CsRbSr2As2 (P4mm)

The starting structure is a calculated one from the Open Quantum Materials Database.

How was it computed?
VASP relaxed the cell in HSE06, with PBE PAW potentials (As, Rb_sv, Sr_sv, Cs_sv), a 450 eV cutoff, Gaussian smearing of 0.02 eV, 25% exact exchange screened at 0.2 1/Å. A copy was also relaxed with r2SCAN (VASP) and the machine-learned potential PET-MAD-S 1.6.

Computing times, on virtual CPUs of a shared Intel Xeon server
Method | k-points | One run
HSE06 (VASP) | 4×4×3 | 7.2 min on 4 CPUs
r2SCAN (VASP) | 4×4×3 | 1.9 min on 1 CPU
LAK (VASP) | 4×4×3 | 3.4 min on 1 CPU
LC-ωPBE (VASP) | 3×3×2 | 97 s on 6 CPUs
PET-MAD-S 1.6 | n/a | under 1 s on 1 CPU
One run is the wall time to compute the 6-atom cell from scratch, at fixed geometry with those k-points, plus any analysis of its bands, orbitals and charges, which differs between methods. Semilocal runs correct the energies, forces and stresses of LC-ωPBE (VASP) for a coarse k-mesh, and a single run's time leaves them out.

Where are the atoms?
The crystal is tetragonal (P4mm). Its primitive cell in extended XYZ format, in Å:
6
Lattice="5.475 0 0 0 5.475 0 0 0 8.1673" pbc="T T T"
As 0 0 3.551
As 2.738 2.738 6.596
Rb 2.738 2.738 1.938
Sr 2.738 0 5.063
Sr 0 2.738 5.063
Cs 0 0 8.16

What does the calculation predict?
Band gap (eV): HSE06 gives 1.42, r2SCAN gives 1.25
Formation energy (eV/atom): HSE06 gives −0.893, r2SCAN gives −0.992, PET-MAD-S 1.6 gives −1.002
Volume per atom (Å³): HSE06 gives 40.80, r2SCAN gives 40.71, PET-MAD-S 1.6 gives 40.53
Bulk modulus (GPa): PET-MAD-S 1.6 gives 19
Harmonic-mean electron mass (m_e): r2SCAN gives 0.250
Harmonic-mean hole mass (m_e): r2SCAN gives 0.78

In HSE06 the gap is indirect; the valence edge is mainly As p. LC-ωPBE typically makes a semiconductor's gap 4.5 eV too wide. The hybrid LC-ωPBE in the program VASP disagrees on the band gap, giving 5.83 eV. All-electron PBEsol in the program FLEUR disagrees on the band gap, giving 0.70 eV.

What is known of its stability?
At 0 K, PBEsol in the program VASP finds a vibration that is very soft or unstable, though PBEsol in the program GPAW finds no imaginary vibration at the zone centre.